Relaxed structures: Cu2HgTiS4

In Cu2HgTiS4, every Hg atom was replaced by Zn or Cd. Each began in the structure of Cu2HgTiS4, and the atoms and the lattice relaxed within its symmetry.

Cu2HgTiS4 (I-42m), relaxed in HSE06 (our DFT code):
{"group": "I-42m", "cell": {"a": 5.525, "c": 10.738}, "sites": [["Cu", "4d", 0, 0.5, 0.25], ["Hg", "2a", 0, 0, 0], ["S", "8i", 0.2282, 0.2282, 0.6322], ["Ti", "2b", 0, 0, 0.5]]}

Cu2HgTiS4 (I-42m), relaxed in N12 (VASP):
{"group": "I-42m", "cell": {"a": 5.446, "c": 10.67}, "sites": [["Cu", "4d", 0, 0.5, 0.25], ["Hg", "2a", 0, 0, 0], ["S", "8i", 0.2278, 0.2278, 0.6346], ["Ti", "2b", 0, 0, 0.5]]}

Cu2HgTiS4 (I-42m), relaxed in LDA (GPAW):
{"group": "I-42m", "cell": {"a": 5.362, "c": 10.6}, "sites": [["Cu", "4d", 0, 0.5, 0.25], ["Hg", "2a", 0, 0, 0], ["S", "8i", 0.2298, 0.2298, 0.6371], ["Ti", "2b", 0, 0, 0.5]]}

Cu2HgTiS4 (I-42m), relaxed in r2SCAN+rVV10 (VASP):
{"group": "I-42m", "cell": {"a": 5.473, "c": 10.661}, "sites": [["Cu", "4d", 0, 0.5, 0.25], ["Hg", "2a", 0, 0, 0], ["S", "8i", 0.2289, 0.2289, 0.6362], ["Ti", "2b", 0, 0, 0.5]]}

Cu2HgTiS4 (I-42m), relaxed in AM05 (SIESTA):
{"group": "I-42m", "cell": {"a": 5.473, "c": 10.677}, "sites": [["Cu", "4d", 0, 0.5, 0.25], ["Hg", "2a", 0, 0, 0], ["S", "8i", 0.2287, 0.2287, 0.6358], ["Ti", "2b", 0, 0, 0.5]]}

Cu2ZnTiS4 (I-42m), relaxed in HSE06 (our DFT code):
{"group": "I-42m", "cell": {"a": 5.384, "c": 10.609}, "sites": [["Cu", "4d", 0, 0.5, 0.25], ["S", "8i", 0.2437, 0.2437, 0.6249], ["Ti", "2b", 0, 0, 0.5], ["Zn", "2a", 0, 0, 0]]}

Cu2ZnTiS4 (I-42m), relaxed in r2SCAN (our DFT code):
{"group": "I-42m", "cell": {"a": 5.353, "c": 10.512}, "sites": [["Cu", "4d", 0, 0.5, 0.25], ["S", "8i", 0.2464, 0.2464, 0.6273], ["Ti", "2b", 0, 0, 0.5], ["Zn", "2a", 0, 0, 0]]}

Cu2ZnTiS4 (I-42m), relaxed in N12 (VASP):
{"group": "I-42m", "cell": {"a": 5.312, "c": 10.458}, "sites": [["Cu", "4d", 0, 0.5, 0.25], ["S", "8i", 0.2453, 0.2453, 0.6264], ["Ti", "2b", 0, 0, 0.5], ["Zn", "2a", 0, 0, 0]]}

Cu2ZnTiS4 (I-42m), relaxed in LDA (GPAW):
{"group": "I-42m", "cell": {"a": 5.261, "c": 10.28}, "sites": [["Cu", "4d", 0, 0.5, 0.25], ["S", "8i", 0.248, 0.248, 0.6284], ["Ti", "2b", 0, 0, 0.5], ["Zn", "2a", 0, 0, 0]]}

Cu2ZnTiS4 (I-42m), relaxed in AM05 (SIESTA):
{"group": "I-42m", "cell": {"a": 5.347, "c": 10.494}, "sites": [["Cu", "4d", 0, 0.5, 0.25], ["S", "8i", 0.2453, 0.2453, 0.6278], ["Ti", "2b", 0, 0, 0.5], ["Zn", "2a", 0, 0, 0]]}

Cu2CdTiS4 (I-42m), relaxed in HSE06 (our DFT code):
{"group": "I-42m", "cell": {"a": 5.541, "c": 10.648}, "sites": [["Cd", "2a", 0, 0, 0], ["Cu", "4d", 0, 0.5, 0.25], ["S", "8i", 0.2293, 0.2293, 0.6313], ["Ti", "2b", 0, 0, 0.5]]}

Cu2CdTiS4 (I-42m), relaxed in N12 (VASP):
{"group": "I-42m", "cell": {"a": 5.452, "c": 10.574}, "sites": [["Cd", "2a", 0, 0, 0], ["Cu", "4d", 0, 0.5, 0.25], ["S", "8i", 0.23, 0.23, 0.6332], ["Ti", "2b", 0, 0, 0.5]]}

Cu2CdTiS4 (I-42m), relaxed in LDA (GPAW):
{"group": "I-42m", "cell": {"a": 5.373, "c": 10.476}, "sites": [["Cd", "2a", 0, 0, 0], ["Cu", "4d", 0, 0.5, 0.25], ["S", "8i", 0.2324, 0.2324, 0.6355], ["Ti", "2b", 0, 0, 0.5]]}

Cu2CdTiS4 (I-42m), relaxed in r2SCAN+rVV10 (VASP):
{"group": "I-42m", "cell": {"a": 5.489, "c": 10.555}, "sites": [["Cd", "2a", 0, 0, 0], ["Cu", "4d", 0, 0.5, 0.25], ["S", "8i", 0.2307, 0.2307, 0.6349], ["Ti", "2b", 0, 0, 0.5]]}

Cu2CdTiS4 (I-42m), relaxed in AM05 (SIESTA):
{"group": "I-42m", "cell": {"a": 5.484, "c": 10.567}, "sites": [["Cd", "2a", 0, 0, 0], ["Cu", "4d", 0, 0.5, 0.25], ["S", "8i", 0.2308, 0.2308, 0.6344], ["Ti", "2b", 0, 0, 0.5]]}
